C28H32HgO9 (C2)

This crystal was modelled from C28H32CdO9 (C2) by replacing Cd by Hg.

How was it computed?
The geometry is from HSE06+D3 (VASP, 520 eV cutoff) under symmetry constraints. Single-point runs followed with G0W0@r2SCAN (VASP).

Computing times, on virtual CPUs of a shared Intel Xeon server
Method | k-points | One run
HSE06+D3 (VASP) | 3×2×3 | not given
r2SCAN+D3(BJ) (our DFT code) | 4×3×4 | 3.4 min on 6 CPUs
r2SCAN+D4 (VASP) | 4×3×4 | not given
MVS (VASP) | 4×3×4 | not given
DD-r2SCANH (VASP) | 2×2×2 | not given
G0W0@r2SCAN (VASP) | 2×1×2 | not given
One run is the wall time to compute the 70-atom cell from scratch, at fixed geometry with those k-points, plus any analysis of its bands, orbitals and charges, which differs between methods. One run of DD-r2SCANH (VASP) leaves out the run for its permittivity. Semilocal runs correct the energies, forces and stresses of HSE06+D3 (VASP) for a coarse k-mesh, and a single run's time leaves them out.

The G0W0@r2SCAN gap is rough, as its basis and k-mesh aren't fully converged. Spin-orbit coupling is left out of the properties listed below, though the crystal holds Hg. HSE06+D3 (VASP): In tests on layered crystals, this functional mostly had a layer's own lattice within 1%, but put the layers 2 to 3% too far apart. The HSE06+D3 k-mesh is coarse, which can put its gap about 0.05 eV off.

What does the calculation predict?
Band gap (eV): HSE06+D3 gives 3.17, G0W0@r2SCAN gives 4.49
Volume per atom (Å³): HSE06+D3 gives 9.28

In HSE06+D3 the gap is direct; the valence edge is mainly C p; the conduction edge is mainly Hg s and O p. rVV10 in our DFT code disagrees on the band gap, giving 1.68 eV. Local-orbital LDA in the program GPAW disagrees on the band gap, giving 2.01 eV. Local-orbital LDA in the program CP2K has no result, as its relaxation didn't settle in 14 steps. The machine-learned potential MACE-MPA-0+D3(BJ) has no result, as it relaxes the crystal to another structure.

What is known of its stability?
At 0 K, rVV10 in our DFT code finds no imaginary vibration at the zone centre.

Where are the atoms?
The crystal is monoclinic (C2). Its primitive cell in POSCAR format:
C28H32HgO9
1.0
0 5.7813 0
-0.2645 0 7.541
14.8949 -2.8906 0.1656
H C O Hg
32 28 9 1
Direct
0.7444 0.2784 0.9319
0.8125 0.7216 0.0681
0.6116 0.0943 0.8998
0.7117 0.9057 0.1002
0.9572 0.5705 0.9634
0.9938 0.4295 0.0366
0.057 0.1146 0.5466
0.5104 0.8854 0.4534
0.4527 0.3602 0.6226
0.8301 0.6398 0.3774
0.2896 0.4216 0.4647
0.8249 0.5784 0.5353
0.3388 0.4247 0.3064
0.0324 0.5753 0.6936
0.9491 0.1842 0.2329
0.7162 0.8158 0.7671
0.0945 0.1069 0.39
0.7045 0.8931 0.61
0.7138 0.3547 0.1314
0.5824 0.6453 0.8686
0.4049 0.5707 0.0755
0.3293 0.4293 0.9245
0.5685 0.6401 0.1812
0.3873 0.3599 0.8188
0.2824 0.5519 0.1728
0.1096 0.4481 0.8272
0.0725 0.1119 0.7847
0.2878 0.8881 0.2153
0.2004 0.1887 0.6947
0.5057 0.8113 0.3053
0.042 0.9856 0.6828
0.3592 0.0144 0.3172
0.8895 0.1817 0.5299
0.3597 0.8183 0.4701
0.7657 0.2348 0.5945
0.1712 0.7652 0.4055
0.546 0.3202 0.57
0.976 0.6798 0.43
0.4574 0.3552 0.4824
0.975 0.6448 0.5176
0.5836 0.3092 0.414
0.1697 0.6908 0.586
0.5041 0.354 0.3233
0.1808 0.646 0.6767
0.6336 0.3112 0.2587
0.3749 0.6888 0.7413
0.8473 0.2188 0.2839
0.5634 0.7812 0.7161
0.9283 0.1744 0.371
0.5573 0.8256 0.629
0.801 0.2192 0.4388
0.3622 0.7808 0.5612
0.5556 0.3583 0.161
0.3945 0.6417 0.839
0.4451 0.5403 0.1468
0.2983 0.4597 0.8532
0.4025 0.2094 0.1118
0.2907 0.7906 0.8882
0.05 0.1194 0.7123
0.3378 0.8806 0.2877
0.4851 0.0592 0.104
0.3811 0.9408 0.896
0.7604 0.16 0.9071
0.8532 0.84 0.0929
0.8718 0.5 0
0.1862 0.2447 0.0782
0.108 0.7553 0.9218
0.8374 0.2125 0.6837
0.1537 0.7875 0.3163
0.0604 0 0